SrPtAl3 (I4mm)

The starting structure is a calculated one from the Open Quantum Materials Database.

r2SCAN: meta-GGA DFT (our DFT code), gave the structure
HSE06: hybrid DFT (our DFT code), relaxed for itself

Computing times, on virtual CPUs of a shared Intel Xeon server
Method | k-points | One run
r2SCAN (our DFT code) | 10×10×10 | 1.8 min on 1 CPU
TPSS (VASP) | 10×10×10 | not given
HSE06 (our DFT code) | 8×8×8 | 98 s on 4 CPUs
sX-LDA (VASP) | 8×8×8 | not given
One run is the wall time to compute the 5-atom cell from scratch, at fixed geometry with those k-points, plus any analysis of its bands, orbitals and charges, which differs between methods. sX-LDA (VASP) takes its exact exchange from every second k-point along each axis.

The plasma energy is the unscreened one, from the bands' slopes on the Fermi surface, which was sampled on a fine grid of its own, and not on the k-mesh. It is not the plasmon's energy, which is shifted by transitions between bands. Among metals that have been measured, Drude fits to optical data mostly come within 10% of such values for simple and noble metals. They are up to about 40% lower for transition metals and their compounds, and lower still for strongly correlated ones. The mean over directions is a root mean square. Spin-orbit coupling can matter with Pt: in tests on metals with 5d elements, it lowered the plasma energy by 5% typically and 17% at most. The resistivity is only the part that phonons cause in a perfect, ordered crystal, by the Boltzmann equation with harmonic phonons and no thermal expansion. In tests, half of 74 compounds measured 1.1 to 2 times r2SCAN's value, or 1.2 to 2.1 times PBEsol's, in part from their defects. A quarter measured more, carbides often several times as much, and a few about a third less than was computed. Spin-orbit coupling is left out, and can matter with Pt: in tests with Ta, W, Re, Ir and Pt, leaving it out put the resistivity 4 to 36% low. The mean over directions is the inverse of the mean conductivity, and is near a polycrystal's value. HSE06 tends to make a metal's bands too wide and its moments too large, so a GGA is often nearer to measurement.

The crystal is tetragonal (I4mm). Its primitive cell in POSCAR format:
SrPtAl3
1.0
-4.3529 0 0
0 4.3529 0
2.1765 -2.1765 -5.4751
Al Sr Pt
3 1 1
Direct
0.3989 0.3989 0.7979
0.7458 0.2458 0.4917
0.2458 0.7458 0.4917
0.0001 0.0001 0.0002
0.6282 0.6282 0.2564

At 0 K, r2SCAN finds no imaginary vibration in a supercell of 135 atoms.

Method | Formation energy (eV/atom) | Volume per atom (Å³) | Resistivity from phonons at 300 K (mean over directions), in μΩ cm | Drude plasma energy (mean over directions), in eV
r2SCAN | −0.732 | 20.75 | 14.2 | 5.37
HSE06 | −0.732 | 20.81 | n/a | n/a

It has no band gap in r2SCAN. It has none in HSE06 or sX-LDA either. Local-orbital BLYP in the program SIESTA disagrees on the volume per atom, giving 22.30 Å³.